Computed properties of In6P4SbAs (C2)

In6P4SbAs was built from In3P2As (I-4m2; itself made from InP by substitution) by rearranging the P and As atoms into a pattern of space group C2221, then replacing 50% of the As by Sb in an ordered pattern.

The geometry is from PBE (VASP, 450 eV cutoff) under symmetry constraints. Single-point runs followed with the hybrid HSE06+D3(BJ) (VASP). Values from the machine-learned potential PET-MAD-S 1.6 follow a separate relaxation.

Computing times, on virtual CPUs of a shared server
Method | k-points | One run
PBE (VASP) | 4×4×4 | 3.8 min on 2 CPUs
r2SCAN (VASP) | 4×4×4 | 5.5 min on 4 CPUs
HSE06+D3(BJ) (VASP) | 2×2×2 | 8.4 min on 4 CPUs
PET-MAD-S 1.6 | n/a | under 1 s on 1 CPU
One run is the wall time to compute the 12-atom cell from scratch, at fixed geometry with those k-points, plus any analysis of its bands, orbitals and charges, which differs between methods.

The formation energy's elemental references include orthorhombic P.

data_In6P4SbAs
_symmetry_space_group_name_H-M 'C2'
_symmetry_Int_Tables_number 5
_cell_length_a 6.115
_cell_length_b 18.286
_cell_length_c 6.114
_cell_angle_alpha 90
_cell_angle_beta 90.01
_cell_angle_gamma 90
loop_
_atom_site_label
_atom_site_fract_x
_atom_site_fract_y
_atom_site_fract_z
P1 0 0.8353 0
P2 0 0.3312 0.5
P3 0 0.1655 0
Sb1 0 0.6659 0.5
As1 0 0.4939 0
P4 0 0.9964 0.5
In1 0.2314 0.0777 0.7606
In2 0.2379 0.2536 0.2317
In3 0.254 0.4128 0.7367

Band gap (eV): PBE gives 0.00, HSE06+D3(BJ) gives 0.71
Formation energy (eV/atom): PBE gives −0.194, PET-MAD-S 1.6 gives −0.330
Volume per atom (Å³): PBE gives 28.48, PET-MAD-S 1.6 gives 27.53
Bulk modulus (GPa): PET-MAD-S 1.6 gives 59

It has no band gap in PBE.

At 0 K, PET-MAD-S 1.6 finds no imaginary vibration in a supercell of 48 atoms. Its PBE energy of mixing from In3P2As and In3P2Sb in the C2221 structure is +4 meV/atom.